Relaxed structures: CsAgZrF6

One point defect at a time was put into CsAgZrF6: F vacancy; Cs vacancy. The perfect cell has 54 atoms. Its lattice was held, and the atoms relaxed.

CsAgZrF6 (P312), relaxed in r2SCAN:
{"group": "P312", "cell": {"a": 6.153, "c": 6.061}, "sites": [["Ag", "1d", "1/3", "2/3", 0.5], ["Cs", "1a", 0, 0, 0], ["F", "6l", 0.4087, 0.0529, 0.6897], ["Zr", "1f", "2/3", "1/3", 0.5]]}

CsAgZrF6 (P312), relaxed in r2SCAN+D3(BJ)-ATM:
{"group": "P312", "cell": {"a": 6.143, "c": 5.978}, "sites": [["Ag", "1b", 0, 0, 0.5], ["Cs", "1e", "2/3", "1/3", 0], ["F", "6l", 0.0757, 0.3857, 0.6924], ["Zr", "1d", "1/3", "2/3", 0.5]]}

A neutral F vacancy in CsAgZrF6 (P312), 54-atom cell, spin-polarized, relaxed in r2SCAN:
53
Lattice="-9.2292 5.3285 -0.028 -9.2292 -5.3285 -0.028 -3.1132 -5.3285 12.1117" pbc="T T T"
F -9.897 -3.106 1.537
F -13.933 -1.727 1.718
F -4.007 -0.503 1.748
F -9.902 -0.277 1.778
F -7.219 2.193 1.864
F -10.739 3.442 1.891
F -7.404 -1.632 2.199
F -16.416 -0.297 2.216
F -13.155 1.956 2.218
Zr -9.256 -1.828 2.889
Zr -15.416 -1.862 3.028
Zr -3.159 -1.681 3.079
Ag -9.349 1.758 3.054
Ag -6.151 -3.627 3.257
Ag -11.943 -2.982 3.633
F -14.293 -3.267 3.967
F -11.757 -5.373 4.054
F -8.446 -3.189 4.127
F -16.914 -2.317 4.342
F -4.781 -1.869 4.283
F -14.7 -0.436 4.273
F -9.285 -0.462 4.363
F -11.256 2.541 4.359
Cs -9.319 -5.546 5.911
Cs -6.382 0.114 5.921
Cs -12.232 0.171 5.951
F -10.177 -3.095 7.691
F -13.855 -1.841 7.749
F -13.137 -5.674 7.783
F -9.955 -0.215 7.836
F -10.741 -7.27 7.907
F -16.421 -3.155 7.892
F -7.58 -1.829 7.873
F -7.072 -5.619 7.954
F -4.059 -3.226 7.973
Ag -12.374 -3.555 8.73
Zr -9.292 -1.772 8.937
Zr -12.413 -7.092 9.035
Ag -6.232 -3.556 9.037
Zr -15.445 -1.772 8.997
Ag -18.548 -3.531 9.118
F -11 -1.948 10.002
F -14.088 -7.156 10.149
F -11.688 -5.536 10.092
F -8.413 -3.185 10.08
F -14.428 -3.142 10.077
F -17.888 -5.657 10.18
F -5.455 -5.611 10.151
F -11.473 -8.395 10.265
F -7.797 -7.29 10.278
Cs -9.347 -5.257 12.014
Cs -15.458 -5.233 12.044
Cs -12.334 -0.179 12.024

A neutral F vacancy in CsAgZrF6 (P312), 54-atom cell, spin-polarized, relaxed in PBEsol:
53
Lattice="-9.1682 5.2933 -0.0278 -9.1682 -5.2933 -0.0278 -3.0929 -5.2933 12.1229" pbc="T T T"
F -9.925 -3.051 1.523
F -13.819 -1.79 1.733
F -3.903 -0.394 1.738
F -9.927 -0.242 1.817
F -7.15 2.108 1.932
F -10.636 3.444 1.893
F -13.147 2.041 2.023
F -7.409 -1.573 2.142
F -16.246 -0.304 2.094
Zr -9.231 -1.804 2.872
Zr -15.312 -1.837 3.03
Zr -3.148 -1.676 3.024
Ag -6.13 -3.593 3.138
Ag -9.281 1.742 3.089
Ag -11.861 -3.013 3.667
F -11.675 -5.419 4.116
F -14.232 -3.194 4.073
F -8.398 -3.194 4.057
F -4.8 -1.849 4.19
F -14.607 -0.376 4.233
F -16.874 -2.169 4.3
F -11.296 2.362 4.252
F -9.336 -0.524 4.401
Cs -9.251 -5.422 5.957
Cs -15.363 -5.225 5.969
Cs -12.179 0.097 5.969
F -13.002 -5.59 7.838
F -10.124 -3.117 7.802
F -13.706 -1.859 7.826
F -10.629 -7.199 7.91
F -6.952 -5.585 7.898
F -16.267 -3.16 7.897
F -4.024 -3.154 7.912
F -7.563 -1.817 7.855
F -9.979 -0.246 7.914
Ag -12.285 -3.531 8.924
Zr -12.295 -7.054 9.042
Ag -6.163 -3.526 8.988
Zr -15.337 -1.758 9.01
Zr -9.222 -1.766 8.995
Ag -18.402 -3.516 9.092
F -13.975 -7.12 10.142
F -8.273 -3.143 10.122
F -11.403 -8.419 10.226
F -7.798 -7.174 10.225
F -17.709 -5.593 10.179
F -11.559 -5.552 10.161
F -5.426 -5.557 10.164
F -14.382 -3.114 10.158
F -10.862 -1.965 10.155
Cs -9.213 -5.174 12.048
Cs -12.3 -0.141 12.047
Cs -15.373 -5.272 12.064

A neutral F vacancy in CsAgZrF6 (P312), 54-atom cell, spin-polarized, relaxed in r2SCAN+D3(BJ)-ATM:
53
Lattice="-9.2146 5.3201 -0.028 -9.2146 -5.3201 -0.028 -3.1078 -5.3201 11.947" pbc="T T T"
F -9.867 -3.143 1.549
F -13.945 -1.622 1.673
F -4.085 -0.628 1.711
F -9.811 -0.301 1.693
F -7.222 2.249 1.765
F -10.765 3.395 1.808
F -7.355 -1.644 2.228
F -16.465 -0.275 2.298
F -13.077 1.843 2.356
Zr -9.226 -1.832 2.866
Zr -15.402 -1.859 2.989
Ag -9.338 1.747 2.957
Zr -3.146 -1.696 3.067
Ag -6.125 -3.632 3.339
Ag -11.913 -2.945 3.621
F -14.255 -3.294 3.846
F -11.729 -5.328 3.946
F -8.419 -3.149 4.152
F -16.868 -2.423 4.298
F -4.727 -1.879 4.323
F -14.704 -0.481 4.296
F -9.32 -0.437 4.311
F -11.136 2.628 4.351
Cs -9.282 -5.595 5.796
Cs -6.439 0.128 5.804
Cs -12.184 0.222 5.835
F -10.132 -3.075 7.502
F -13.139 -5.696 7.606
F -13.856 -1.798 7.577
F -9.878 -0.192 7.67
F -10.741 -7.288 7.771
F -16.413 -3.124 7.758
F -7.532 -1.813 7.789
F -7.108 -5.594 7.89
F -4.053 -3.264 7.91
Ag -12.354 -3.544 8.439
Zr -9.283 -1.765 8.788
Zr -12.405 -7.066 8.903
Zr -15.41 -1.766 8.868
Ag -18.524 -3.517 9.004
Ag -6.233 -3.547 8.974
F -11.038 -1.925 9.771
F -11.679 -5.466 9.889
F -14.353 -3.153 9.882
F -14.071 -7.109 10.031
F -5.431 -5.61 10.039
F -8.448 -3.185 9.951
F -17.919 -5.652 10.073
F -11.432 -8.298 10.183
F -7.735 -7.341 10.192
Cs -9.39 -5.293 11.83
Cs -15.432 -5.149 11.87
Cs -12.263 -0.197 11.855

A neutral Cs vacancy in CsAgZrF6 (P312), 54-atom cell, spin-polarized, relaxed in r2SCAN:
{"group": "R32", "cell": {"a": 10.657, "c": 36.363}, "sites": [["Ag", "18f", 0.0037, 0.6741, 0.5829], ["Cs", "3a", 0, 0, 0], ["Cs", "6c", 0, 0, 0.1677], ["Cs", "6c", 0, 0, 0.3349], ["F", "18f", 0.0511, 0.5004, 0.1143], ["F", "18f", 0.0703, 0.517, 0.6169], ["F", "18f", 0.0738, 0.5078, 0.9519], ["F", "18f", 0.0745, 0.5124, 0.2802], ["F", "18f", 0.0823, 0.5279, 0.4453], ["F", "18f", 0.0859, 0.2401, 0.1124], ["Zr", "18f", 0.0035, 0.3421, 0.4155]]}

A neutral Cs vacancy in CsAgZrF6 (P312), 54-atom cell, spin-polarized, relaxed in PBEsol:
{"group": "R32", "cell": {"a": 10.587, "c": 36.397}, "sites": [["Ag", "18f", 0.0022, 0.6628, 0.7496], ["Cs", "3b", 0, 0, 0.5], ["Cs", "6c", 0, 0, 0.1649], ["Cs", "6c", 0, 0, 0.3326], ["F", "18f", 0.0512, 0.5029, 0.6139], ["F", "18f", 0.0744, 0.5195, 0.1162], ["F", "18f", 0.0748, 0.5061, 0.4524], ["F", "18f", 0.075, 0.5139, 0.78], ["F", "18f", 0.0843, 0.5284, 0.9453], ["F", "18f", 0.0865, 0.2424, 0.6134], ["Zr", "18f", 0.0035, 0.3416, 0.9156]]}

A neutral Cs vacancy in CsAgZrF6 (P312), 54-atom cell, spin-polarized, relaxed in r2SCAN+D3(BJ)-ATM:
{"group": "R32", "cell": {"a": 10.64, "c": 35.869}, "sites": [["Ag", "18f", 0.0075, 0.6818, 0.0824], ["Cs", "3b", 0, 0, 0.5], ["Cs", "6c", 0, 0, 0.1664], ["Cs", "6c", 0, 0, 0.3314], ["F", "18f", 0.036, 0.4874, 0.6187], ["F", "18f", 0.0589, 0.5063, 0.12], ["F", "18f", 0.0718, 0.5158, 0.4502], ["F", "18f", 0.0765, 0.5324, 0.9455], ["F", "18f", 0.0831, 0.2324, 0.6104], ["F", "18f", 0.0875, 0.5146, 0.7781], ["Zr", "18f", 0.0056, 0.3264, 0.2493]]}
